Crystal record: In2AgAu3Sn3 (P3m1)

This crystal was modelled from In2CuAu3Sn3 (P3m1; itself made from AuIn2 by substitution) by replacing Cu by Ag.

Method
We optimised the atoms and lattice with plane-wave r2SCAN in our DFT code, keeping the symmetry. For comparison we relaxed it with PBEsol (our DFT code) and the machine-learned potential PET-OMat-S.

Computing times, on virtual CPUs of a shared AMD EPYC server
Method | k-points | One run
r2SCAN (our DFT code) | 7×7×3 | 61 s on 1 CPU
r2SCAN (VASP) | 7×7×3 | not given
PBEsol (our DFT code) | 7×7×3 | 37 s on 1 CPU
r2SCAN+rVV10 (our DFT code) | 7×7×3 | 36 s on 1 CPU
HSE06 (our DFT code) | 7×7×3 | 78 s on 6 CPUs
PET-OMat-S | n/a | under 1 s on 1 CPU
One run is the wall time to compute the 9-atom cell from scratch, at fixed geometry with those k-points, plus any analysis of its bands, orbitals and charges, which differs between methods.

The density of states is a broadened average over interpolated bands, and can be 20% or more from the value at the Fermi level itself.

Properties
Property | r2SCAN | PBEsol | PET-OMat-S
Formation energy (eV/atom) | −0.163 | −0.187 | −0.181
Volume per atom (Å³) | 23.60 | 23.15 | 24.49
Bulk modulus (GPa) | n/a | 80 | 60
Density of states at E_F (states/eV per atom) | 0.29 | 0.30 | n/a
Highest phonon at Γ (cm⁻¹) | n/a | 151 | 139

It has no band gap in r2SCAN. It has none in HSE06 either. With 10×10×4 k-points in place of 7×7×3, r2SCAN gives a density of states at E_F of 0.34 states/eV per atom.

Stability
At 0 K, PBEsol finds no imaginary vibration at the zone centre.

Structure
Trigonal, P3m1 (No. 156), with a = 4.667 Å, c = 11.259 Å
Ag 1c (2/3, 1/3, 0.4145)
In 1a (0, 0, 0.7451), 1b (1/3, 2/3, 0.0829)
Sn 1c (2/3, 1/3, 0.9184), 1b (1/3, 2/3, 0.5738), 1a (0, 0, 0.2659)
Au 1a (0, 0, 0.0045), 1c (2/3, 1/3, 0.6668), 1b (1/3, 2/3, 0.3282)